Monoclinic Al5InGa2Te3Se5 from first principles

This crystal was derived from In6Ga2Te3Se5 (Pm; itself made from InSe by substitution) by replacing 83.3% of the In by Al in an ordered pattern.

We optimised the atoms and lattice with plane-wave r2SCAN+D3(BJ) in VASP, keeping the symmetry. We then ran the hybrid PBE0@PBE (GPAW) on the result.

Computing times, on virtual CPUs of a shared server
Method | k-points | One run
r2SCAN+D3(BJ) (VASP) | 4×7×2 | not given
r2SCAN+D3(BJ) (GPAW) | 4×7×2 | 5 min on 8 CPUs
r2SCAN+D3(BJ) (GPAW, second run) | 4×7×2 | 6.4 min on 4 CPUs
PBE0@PBE (GPAW) | 2×4×1 | 72 s on 4 CPUs
One run is the wall time to compute the 16-atom cell from scratch, at fixed geometry with those k-points, plus any analysis of its bands, orbitals and charges, which differs between methods.

The PBE0@PBE k-mesh misses a band edge, which was reached by a step of 0.09 eV along the r2SCAN+D3(BJ) bands. Spin-orbit coupling is left out of the properties listed below, though the crystal holds Te.

The crystal is monoclinic (Pm). Its primitive cell in fractional coordinates:
a, b, c = 6.769, 3.909, 16.782 Å; α, β, γ = 90°, 89.99°, 90°
Ga 0.9968 0 0.5771
Ga 0.8309 0.5 0.933
Se 0.6768 0 0.1426
Se 0.6796 0 0.8596
Se 0.8318 0.5 0.6452
Se 0.1552 0.5 0.1489
Se 0.3321 0 0.6457
Al 0.0014 0 0.4286
Al 0.8383 0.5 0.0833
Al 0.4955 0.5 0.4326
Al 0.4994 0.5 0.5847
Al 0.3482 0 0.9098
In 0.3251 0 0.0666
Te 0.8298 0.5 0.3521
Te 0.1584 0.5 0.8404
Te 0.334 0 0.3501

Method | Band gap (eV) | Formation energy (eV/atom) | Volume per atom (Å³) | Harmonic-mean hole mass (m_e)
r2SCAN+D3(BJ) | 1.25 | −0.610 | 27.75 | 0.40
PBE0@PBE | 2.24 | n/a | n/a | n/a

In r2SCAN+D3(BJ) the gap is nearly direct; the valence edge is mainly Se p and Te p.

At 0 K, the machine-learned potential MACE-MPA-0+D3(BJ) finds no imaginary vibration in a supercell of 64 atoms. Its r2SCAN+D3(BJ) energy of mixing from In6Ga2Te3Se5 and Al6Ga2Te3Se5 in the Pm structure is −5 meV/atom.